Relaxed structures: Ge3C

Biaxial strain was applied to Ge3C in the (001) plane. Positive strain is tensile. The atoms and the rest of the lattice relaxed, so that the only stress is the imposed one.

Ge3C (P2/m), -1.2% biaxial strain in the (001) plane, relaxed in r2SCAN:
{"group": "P2/m", "cell": {"a": 5.938, "b": 3.573, "c": 6.513, "beta": 90.58}, "sites": [["C", "2n", 0.4574, 0.5, 0.109], ["Ge", "2m", 0.0403, 0, 0.676], ["Ge", "2m", 0.4499, 0, 0.7155], ["Ge", "2n", 0.1228, 0.5, 0.1449]]}

Ge3C (P2/m), -1.2% biaxial strain in the (001) plane, relaxed in PBE:
{"group": "P2/m", "cell": {"a": 5.994, "b": 3.614, "c": 6.667, "beta": 90.54}, "sites": [["C", "2n", 0.4576, 0.5, 0.1035], ["Ge", "2m", 0.041, 0, 0.6755], ["Ge", "2m", 0.4558, 0, 0.717], ["Ge", "2n", 0.1249, 0.5, 0.1429]]}

Ge3C (P2/m), +1.2% biaxial strain in the (001) plane, relaxed in r2SCAN:
{"group": "P2/m", "cell": {"a": 6.082, "b": 3.66, "c": 6.409, "beta": 90.59}, "sites": [["C", "2n", 0.457, 0.5, 0.1099], ["Ge", "2m", 0.039, 0, 0.6797], ["Ge", "2m", 0.447, 0, 0.7141], ["Ge", "2n", 0.1248, 0.5, 0.1468]]}

Ge3C (P2/m), +1.2% biaxial strain in the (001) plane, relaxed in PBE:
{"group": "P2/m", "cell": {"a": 6.14, "b": 3.701, "c": 6.541, "beta": 90.62}, "sites": [["C", "2n", 0.4573, 0.5, 0.1049], ["Ge", "2m", 0.0389, 0, 0.6798], ["Ge", "2m", 0.4511, 0, 0.7158], ["Ge", "2n", 0.1272, 0.5, 0.1452]]}

Ge3C (P2/m), +2.4% biaxial strain in the (001) plane, relaxed in r2SCAN:
{"group": "P2/m", "cell": {"a": 6.154, "b": 3.703, "c": 6.365, "beta": 90.58}, "sites": [["C", "2n", 0.4569, 0.5, 0.1101], ["Ge", "2m", 0.0382, 0, 0.6815], ["Ge", "2m", 0.4459, 0, 0.7138], ["Ge", "2n", 0.1258, 0.5, 0.1477]]}

Ge3C (P2/m), +2.4% biaxial strain in the (001) plane, relaxed in PBE:
{"group": "P2/m", "cell": {"a": 6.213, "b": 3.745, "c": 6.486, "beta": 90.66}, "sites": [["C", "2n", 0.4573, 0.5, 0.1053], ["Ge", "2m", 0.0379, 0, 0.6819], ["Ge", "2m", 0.4496, 0, 0.7155], ["Ge", "2n", 0.1286, 0.5, 0.1462]]}

Ge3C (P2/m), +2.4% biaxial strain in the (001) plane, other dimensions held, relaxed in r2SCAN:
{"group": "P2/m", "cell": {"a": 6.154, "b": 3.703, "c": 6.456, "beta": 90.57}, "sites": [["C", "2n", 0.4567, 0.5, 0.108], ["Ge", "2m", 0.0374, 0, 0.6803], ["Ge", "2m", 0.4462, 0, 0.715], ["Ge", "2n", 0.1252, 0.5, 0.1468]]}

Ge3C (P2/m), +2.4% biaxial strain in the (001) plane, other dimensions held, relaxed in PBE:
{"group": "P2/m", "cell": {"a": 6.213, "b": 3.745, "c": 6.598, "beta": 90.59}, "sites": [["C", "2n", 0.457, 0.5, 0.103], ["Ge", "2m", 0.037, 0, 0.6804], ["Ge", "2m", 0.4502, 0, 0.7168], ["Ge", "2n", 0.1276, 0.5, 0.145]]}
